Relaxed structures: Mn3Ge

Films of Mn3Ge with (0001) faces were cut to different thicknesses. Each has the bulk's composition, and bare surfaces. The in-plane lattice was held at the bulk's, and all atoms relaxed.

Mn3Ge (P63/mmc), spin-polarized, relaxed in PBEsol (GPAW):
{"group": "P6_3/mmc", "cell": {"a": 5.098, "c": 4.114}, "sites": [["Ge", "2c", "1/3", "2/3", 0.25], ["Mn", "6h", 0.1611, 0.3222, 0.75]]}

The (0001) surface of Mn3Ge (P63/mmc), 8.2 Å film, spin-polarized, relaxed in PBEsol (GPAW):
16
Lattice="5.0979 0 0 -2.5489 4.4149 0 0 0 19.1581" pbc="T T F"
Ge 0 2.943 6.297
Mn 1.193 0.689 6.618
Mn 3.905 0.689 6.618
Mn 2.549 3.038 6.618
Mn 0 1.453 8.511
Mn -1.291 3.689 8.511
Mn 1.291 3.689 8.511
Ge 2.549 1.472 8.584
Mn 1.258 0.726 10.647
Mn 3.84 0.726 10.647
Ge 0 2.943 10.574
Mn 2.549 2.962 10.647
Mn 0 1.377 12.54
Mn -1.356 3.726 12.54
Mn 1.356 3.726 12.54
Ge 2.549 1.472 12.862
